Relaxed structures: Sn3S2Se4

In a sheet of Sn3S2Se4, one Sn atom in 9 (next to 3 S and 3 Se) was replaced by Fe, Ga or Bi. All runs used one cell of 27 atoms, in which the atoms and the in-plane lattice relaxed.

A sheet of Sn3S2Se4, relaxed in PBE (VASP):
27
Lattice="8.639 7.4991 0 -10.8078 3.7496 0 0 0 16.2141" pbc="T T F"
Se 1.762 2.284 6.507
Se -5.391 4.794 6.487
Se 4.693 4.794 6.487
Se 1.039 6.034 6.507
Se 3.97 8.543 6.487
Se 0.316 9.783 6.507
S -1.802 3.541 6.663
S -2.525 7.291 6.663
S 7.559 7.291 6.663
Sn -0.405 1.866 8.123
Sn -3.93 3.131 8.092
Sn -7.571 4.374 8.107
Sn 2.514 4.374 8.107
Sn -1.128 5.616 8.123
Sn -4.653 6.881 8.092
Sn 5.432 6.881 8.092
Sn 1.791 8.123 8.107
Sn -1.85 9.366 8.123
S -2.532 1.456 9.551
S -3.255 5.206 9.551
S -3.978 8.955 9.551
Se -6.097 2.713 9.707
Se -9.751 3.953 9.727
Se 0.334 3.953 9.727
Se -6.82 6.463 9.707
Se 3.265 6.463 9.707
Se -0.389 7.703 9.727

A sheet of Sn3S2Se4, relaxed in revTPSS (VASP):
27
Lattice="8.5139 7.3893 0 -10.6509 3.6943 0 0 0 16.2141" pbc="T T F"
Se 1.741 2.252 6.511
Se -5.314 4.723 6.497
Se 4.625 4.724 6.497
Se 1.028 5.946 6.511
Se 3.913 8.418 6.497
Se 0.316 9.641 6.511
S -1.778 3.489 6.66
S -2.49 7.184 6.66
S 7.448 7.184 6.66
Sn -0.394 1.84 8.118
Sn -3.878 3.084 8.097
Sn -7.461 4.309 8.107
Sn 2.477 4.31 8.107
Sn -1.106 5.535 8.118
Sn -4.59 6.779 8.097
Sn 5.349 6.779 8.097
Sn 1.765 8.004 8.107
Sn -1.819 9.229 8.118
S -2.494 1.435 9.554
S -3.206 5.13 9.554
S -3.918 8.824 9.554
Se -6.012 2.673 9.703
Se -9.609 3.895 9.717
Se 0.33 3.895 9.717
Se -6.724 6.367 9.703
Se 3.214 6.368 9.703
Se -0.383 7.59 9.717

Fe substituting for Sn (next to 3 S and 3 Se) in a sheet of Sn3S2Se4, 1 in 9, spin-polarized, relaxed in PBE (VASP):
27
Lattice="8.5632 7.4287 0 -10.7113 3.7125 0 0 0 16.2141" pbc="T T F"
Se 1.754 2.247 6.509
Se -5.372 4.742 6.479
Se 4.653 4.744 6.467
Se 3.935 8.467 6.467
Se 0.316 9.707 6.509
Se 0.808 5.934 6.622
S 7.521 7.228 6.665
S -1.717 3.696 6.778
S -2.368 7.071 6.778
Sn -0.394 1.874 8.149
Sn -3.874 3.114 8.088
Sn 2.469 4.349 8.102
Fe -1.167 5.553 8.062
Sn -4.587 6.81 8.088
Sn 5.394 6.818 8.068
Sn 1.761 8.022 8.102
Sn -1.817 9.255 8.149
Sn -7.497 4.332 8.151
S -3.029 5.194 9.409
S -2.509 1.431 9.559
Se 0.181 4.109 9.598
Se -0.452 7.394 9.598
S -3.945 8.88 9.559
Se -6.032 2.668 9.726
Se -6.756 6.422 9.726
Se 3.26 6.406 9.711
Se -9.658 3.916 9.772

Ga substituting for Sn (next to 3 S and 3 Se) in a sheet of Sn3S2Se4, 1 in 9, spin-polarized, relaxed in PBE (VASP):
27
Lattice="8.6593 7.3881 0 -10.7854 3.6391 0 0 0 16.2141" pbc="T T F"
Se 1.766 2.249 6.486
Se -5.387 4.68 6.482
Se 4.688 4.718 6.513
Se 0.975 5.907 6.533
Se 3.98 8.39 6.513
Se 0.35 9.596 6.486
S -1.797 3.501 6.645
S -2.493 7.109 6.645
S 7.568 7.178 6.658
Ga -1.185 5.49 7.985
Sn -0.415 1.873 8.084
Sn -3.881 3.085 8.117
Sn -7.542 4.264 8.12
Sn 2.494 4.317 8.132
Sn -4.582 6.721 8.117
Sn 5.464 6.772 8.131
Sn 1.795 7.947 8.132
Sn -1.815 9.134 8.084
S -3.122 5.117 9.513
S -2.494 1.43 9.579
S -3.909 8.773 9.579
Se -6.063 2.643 9.731
Se -9.715 3.845 9.728
Se 0.32 3.947 9.702
Se -6.772 6.319 9.731
Se -0.361 7.482 9.702
Se 3.311 6.357 9.761

Bi substituting for Sn (next to 3 S and 3 Se) in a sheet of Sn3S2Se4, 1 in 9, spin-polarized, relaxed in PBE (VASP):
27
Lattice="8.6862 7.5424 0 -10.8677 3.7723 0 0 0 16.2141" pbc="T T F"
Se 1.771 2.299 6.507
Se -5.425 4.822 6.487
Se 4.722 4.829 6.495
Se 1.199 6.099 6.455
Se 3.997 8.588 6.495
Se 0.318 9.839 6.507
S -1.858 3.431 6.622
S -2.63 7.439 6.622
S 7.59 7.331 6.669
Sn -0.418 1.856 8.117
Sn -3.963 3.138 8.094
Sn -7.617 4.399 8.096
Sn 2.547 4.39 8.11
Bi -1.107 5.654 8.113
Sn -4.693 6.928 8.094
Sn 5.459 6.92 8.112
Sn 1.815 8.186 8.11
Sn -1.88 9.436 8.117
S -2.554 1.46 9.563
S -3.373 5.217 9.577
S -4.009 9.01 9.563
Se -6.135 2.737 9.705
Se -9.807 3.977 9.717
Se -6.859 6.493 9.705
Se 3.278 6.5 9.715
Se 0.413 3.885 9.763
Se -0.353 7.862 9.763

Bi substituting for Sn (next to 3 S and 3 Se) in a sheet of Sn3S2Se4, 1 in 9, spin-polarized, relaxed in revTPSS (VASP):
27
Lattice="8.5611 7.4332 0 -10.711 3.7174 0 0 0 16.2141" pbc="T T F"
Se 1.75 2.266 6.515
Se -5.348 4.751 6.499
Se 4.653 4.758 6.506
Se 1.192 6.012 6.458
Se 3.938 8.464 6.506
Se 0.317 9.697 6.515
S -1.834 3.376 6.615
S -2.598 7.335 6.615
S 7.48 7.225 6.666
Sn -0.407 1.83 8.114
Sn -3.91 3.092 8.099
Sn -7.507 4.335 8.099
Sn 2.51 4.326 8.112
Bi -1.087 5.573 8.102
Sn -4.63 6.827 8.099
Sn 5.376 6.819 8.114
Sn 1.789 8.068 8.112
Sn -1.847 9.3 8.114
S -2.516 1.439 9.564
S -3.325 5.141 9.581
S -3.95 8.879 9.564
Se -6.05 2.697 9.702
Se -9.666 3.919 9.709
Se -6.763 6.398 9.702
Se 3.227 6.405 9.708
Se 0.408 3.827 9.753
Se -0.348 7.75 9.753
